Au3PSSe3 (Cm)

This crystal was built from Cu3PSSe3 (Cm) by replacing Cu by Au.

Structure relaxed by r2SCAN in our DFT code. Relaxed separately: PBEsol (our DFT code) and r2SCAN+D4+SOC (our DFT code).

Computing times, on virtual CPUs of a shared AMD EPYC server
Method | k-points | One run
r2SCAN (our DFT code) | 5×5×4 | 95 s on 1 CPU
r2SCAN (VASP) | 5×5×4 | not given
PBEsol (our DFT code) | 5×5×4 | 58 s on 1 CPU
r2SCAN+D4+SOC (our DFT code) | 5×5×4 | 88 s on 2 CPUs
TASK (VASP) | 5×5×4 | not given
One run is the wall time to compute the 8-atom cell from scratch, at fixed geometry with those k-points, plus any analysis of its bands, orbitals and charges, which differs between methods.

An atom moved by 1.3 Å as the cell relaxed, so its bonds may not be those that it was built with. The cell's proportions changed by 43% as it relaxed. The formation energy's elemental references include orthorhombic P and the S8 molecule.

data_Au3PSSe3
_symmetry_space_group_name_H-M 'Cm'
_symmetry_Int_Tables_number 8
_cell_length_a 9.886
_cell_length_b 7.865
_cell_length_c 6.576
_cell_angle_alpha 90
_cell_angle_beta 131.6
_cell_angle_gamma 90
loop_
_atom_site_label
_atom_site_fract_x
_atom_site_fract_y
_atom_site_fract_z
P1 0.5235 0 0.0174
S1 0.5357 0 0.7104
Au1 0.0494 0 0.0929
Au2 0.371 0.2002 0.3397
Se1 0.7908 0 0.4264
Se2 0.3621 0.2318 0.9498

Property | Method and value
Band gap (eV) | r2SCAN gives 0.06, PBEsol gives 0.00, r2SCAN+D4+SOC gives 0.03
Formation energy (eV/atom) | r2SCAN gives 0.009, PBEsol gives 0.053, r2SCAN+D4+SOC gives 0.029
Volume per atom (Å³) | r2SCAN gives 23.89, PBEsol gives 22.61, r2SCAN+D4+SOC gives 23.16
Bulk modulus (GPa) | PBEsol gives 39
Shear modulus (GPa) | PBEsol gives 16

The hybrid PBE0 in our DFT code has no result, as it relaxes the crystal to another structure. The hybrid HSE06 in our DFT code has no result, as it relaxes the crystal to another structure.

At 0 K, r2SCAN finds no imaginary vibration at the zone centre.